Monoclinic NiPtTe4 from first principles

NiPtTe4 was derived from NiTe2 (P-3m1) by replacing 50% of the Ni by Pt in an ordered pattern.

Method
We optimised the atoms and lattice with plane-wave PBE+D3(BJ) in VASP, keeping the symmetry.

Computing times, on virtual CPUs of a shared server
Method | k-points | One run
PBE+D3(BJ) (VASP) | 10×10×10 | 3.1 min on 6 CPUs
One run is the wall time to compute the 6-atom cell from scratch, at fixed geometry with those k-points, plus any analysis of its bands, orbitals and charges, which differs between methods.

The properties listed below are for a state with no moment on Ni. The plasma energy is the unscreened one, from the bands' slopes on the Fermi surface, which was sampled on a fine grid of its own, and not on the k-mesh. It is not the plasmon's energy, which is shifted by transitions between bands. Among metals that have been measured, Drude fits to optical data mostly come within 10% of such values for simple and noble metals. They are up to about 40% lower for transition metals and their compounds, and lower still for strongly correlated ones. The mean over directions is a root mean square. Spin-orbit coupling can matter with Pt: in tests on metals with 5d elements, it lowered the plasma energy by 5% typically and 17% at most. The product ρλ of resistivity and mean free path follows from the Fermi surface alone, which was sampled on a fine grid of its own, and not on the k-mesh. It assumes one mean free path λ for all electrons, and gives neither ρ nor λ by itself. The smaller it is, the less resistivity a thin film's or wire's surfaces add. As a guide to real films it is rough: among metals that have been measured, fits to resistivity against thickness match it for some, and are larger for most, at times tenfold. The mean over directions is a harmonic one. Spin-orbit coupling can matter with Pt: in tests on W and Pt, it raised ρλ by 10 to 25%.

Structure
The crystal is monoclinic, C2/m (No. 12), with a = 12.277 Å, b = 3.954 Å, c = 6.844 Å, β = 123.8°. Its sites are Pt 2a (0, 0, 0); Ni 2d (0, 1/2, 1/2); Te 4i (0.3698, 0, 0.049), 4i (0.1316, 0, 0.474).

Properties
Property | PBE+D3(BJ)
Formation energy (eV/atom) | −0.322
Volume per atom (Å³) | 23.02
Drude plasma energy (mean over directions), in eV | 4.75
Resistivity times mean free path, ρλ (mean over directions), in 10⁻¹⁶ Ω m² | 15.0

It has no band gap in PBE+D3(BJ), and the states at the Fermi level are mainly Te p and Ni d.

Stability
Its PBE+D3(BJ) energy of mixing from NiTe2 and PtTe2 in the P-3m1 structure is +11 meV/atom.